Crystal record: Mo3SnS7Se (P3m1)

This crystal was derived from W3SnS7Se (P3m1; itself made from WS2 by substitution) by replacing W by Mo.

Structure relaxed by r2SCAN+D3(BJ) in our DFT code. Also run on that structure: the hybrid HSE12s (VASP). Relaxed separately: rVV10 (our DFT code) and LDA (VASP).

Computing times, on virtual CPUs of a shared AMD EPYC server
Method | k-points | One run
r2SCAN+D3(BJ) (our DFT code) | 11×11×2 | 64 s on 1 CPU
rVV10 (our DFT code) | 11×11×2 | 44 s on 1 CPU
LDA (VASP) | 11×11×2 | not given
r2SCAN (our DFT code) | 11×11×2 | 54 s on 1 CPU
HSE12s (VASP) | 6×6×1 | not given
One run is the wall time to compute the 12-atom cell from scratch, at fixed geometry with those k-points, plus any analysis of its bands, orbitals and charges, which differs between methods.

The formation energy's elemental references include the S8 molecule. HSE12s is a refit of the screened hybrid HSE06, with more exact exchange of half the range. The density of states is a broadened average over interpolated bands, and can be 20% or more from the value at the Fermi level itself.

The crystal is trigonal (P3m1). Its primitive cell in fractional coordinates:
a, b, c = 3.29, 3.29, 24.688 Å; α, β, γ = 90°, 90°, 120°
S 0.6667 0.3333 0.3093
S 0 0 0.0649
S 0.6667 0.3333 0.4422
S 0 0 0.1878
S 0.6667 0.3333 0.8097
S 0 0 0.5636
S 0 0 0.6865
Se 0.6667 0.3333 0.9382
Sn 0 0 0.3758
Mo 0.6667 0.3333 0.1264
Mo 0.6667 0.3333 0.625
Mo 0 0 0.8705

Property | Method and value
Band gap (eV) | r2SCAN+D3(BJ) gives 0.08, HSE12s gives 0.35, rVV10 gives 0.00, LDA gives 0.00
Formation energy (eV/atom) | r2SCAN+D3(BJ) gives −0.752, rVV10 gives −0.658, LDA gives −0.752
Volume per atom (Å³) | r2SCAN+D3(BJ) gives 19.29, rVV10 gives 19.97, LDA gives 18.25
Density of states within 0.4 eV of E_F (states/eV per atom) | rVV10 gives 0.09, LDA gives 0.10
Highest phonon at Γ (cm⁻¹) | r2SCAN+D3(BJ) gives 452, rVV10 gives 420

At 0 K, r2SCAN+D3(BJ) finds no imaginary vibration at the zone centre, though rVV10 finds almost no stiffness against one strain.